Computed properties of Y3Os2Au (P4/mmm)

This crystal was derived from Y3Ru2Au (P4/mmm) by replacing Ru by Os.

Method
Our DFT code relaxed the cell in PBEsol, with our DFT code's soft PAW datasets, plane waves to 420 eV, Gaussian smearing of 0.1 eV. A copy was also relaxed with the hybrid HSE06 (our DFT code), the machine-learned potential PET-OMat-S and the hybrid HSEsol (our DFT code).

Computing times, on virtual CPUs of a shared AMD EPYC server
Method | k-points | One run
PBEsol (our DFT code) | 12×12×4 | 38 s on 1 CPU
r2SCAN (VASP) | 12×12×4 | not given
HSE06 (our DFT code) | 10×10×3 | 36 s on 4 CPUs
HSEsol (our DFT code) | 10×10×3 | 42 s on 4 CPUs
PET-OMat-S | n/a | under 1 s on 1 CPU
One run is the wall time to compute the 6-atom cell from scratch, at fixed geometry with those k-points, plus any analysis of its bands, orbitals and charges, which differs between methods.

HSE06 tends to make a metal's bands too wide and its moments too large, so a GGA is often nearer to measurement. HSEsol tends to make a metal's bands too wide and its moments too large, so a GGA is often nearer to measurement. HSEsol is HSE06's screened hybrid on PBEsol in place of PBE. The density of states is a broadened average over interpolated bands, and can be 20% or more from the value at the Fermi level itself.

Structure
The crystal is tetragonal (P4/mmm). Its primitive cell in POSCAR format:
Y3Os2Au
1.0
3.3762 0 0
0 3.3762 0
0 0 10.606
Y Os Au
3 2 1
Direct
0 0 0
0 0 0.316
0 0 0.684
0.5 0.5 0.1643
0.5 0.5 0.8357
0.5 0.5 0.5

Stability
At 0 K, PBEsol finds no imaginary vibration at the zone centre.

Properties
Formation energy (eV/atom): PBEsol gives −0.335, HSE06 gives −0.413, PET-OMat-S gives −0.385
Volume per atom (Å³): PBEsol gives 20.15, HSE06 gives 20.74, PET-OMat-S gives 21.01, HSEsol gives 20.15
Bulk modulus (GPa): PBEsol gives 121, PET-OMat-S gives 101
Density of states at E_F (states/eV per atom): PBEsol gives 0.45, HSE06 gives 0.30, HSEsol gives 0.30
Shear modulus (GPa): PBEsol gives 50, PET-OMat-S gives 41
Debye temperature from elasticity (K): PBEsol gives 253, PET-OMat-S gives 231
Highest phonon at Γ (cm⁻¹): PBEsol gives 222, PET-OMat-S gives 205

It has no band gap in PBEsol. It has none in HSE06 or HSEsol either.